Relaxed structures: NiFe

Films of NiFe with (110) faces were cut to different thicknesses. Each has the bulk's composition, and bare surfaces. The in-plane lattice was held at the bulk's, and all atoms relaxed.

The (110) surface of NiFe (P4/mmm), 3.6 Å film, spin-polarized, relaxed in PBE (VASP):
4
Lattice="3.5821 0 0 0 3.5501 0 0 0 14.7801" pbc="T T F"
Fe 0 1.775 6.529
Ni 1.791 0 6.575
Ni 1.791 1.775 8.205
Fe 0 0 8.251

The (110) surface of NiFe (P4/mmm), 5.3 Å film, spin-polarized, relaxed in PBE (VASP):
6
Lattice="3.5821 0 0 0 3.5501 0 0 0 16.5602" pbc="T T F"
Fe 0 1.775 6.529
Ni 1.791 0 6.568
Fe 0 0 8.28
Ni 1.791 1.775 8.28
Ni 1.791 0 9.992
Fe 0 1.775 10.032

The (110) surface of NiFe (P4/mmm), 7.1 Å film, spin-polarized, relaxed in PBE (VASP):
8
Lattice="3.5821 0 0 0 3.5501 0 0 0 18.3403" pbc="T T F"
Fe 0 1.775 6.513
Ni 1.791 0 6.569
Fe 0 0 8.268
Ni 1.791 1.775 8.279
Ni 1.791 0 10.061
Fe 0 1.775 10.073
Fe 0 0 11.827
Ni 1.791 1.775 11.771

The (110) surface of NiFe (P4/mmm), 8.9 Å film, spin-polarized, relaxed in PBE (VASP):
10
Lattice="3.5821 0 0 0 3.5501 0 0 0 20.1204" pbc="T T F"
Fe 0 1.775 6.523
Ni 1.791 0 6.576
Fe 0 0 8.269
Ni 1.791 1.775 8.285
Ni 1.791 0 10.06
Fe 0 1.775 10.06
Ni 1.791 1.775 11.836
Fe 0 0 11.851
Ni 1.791 0 13.544
Fe 0 1.775 13.598
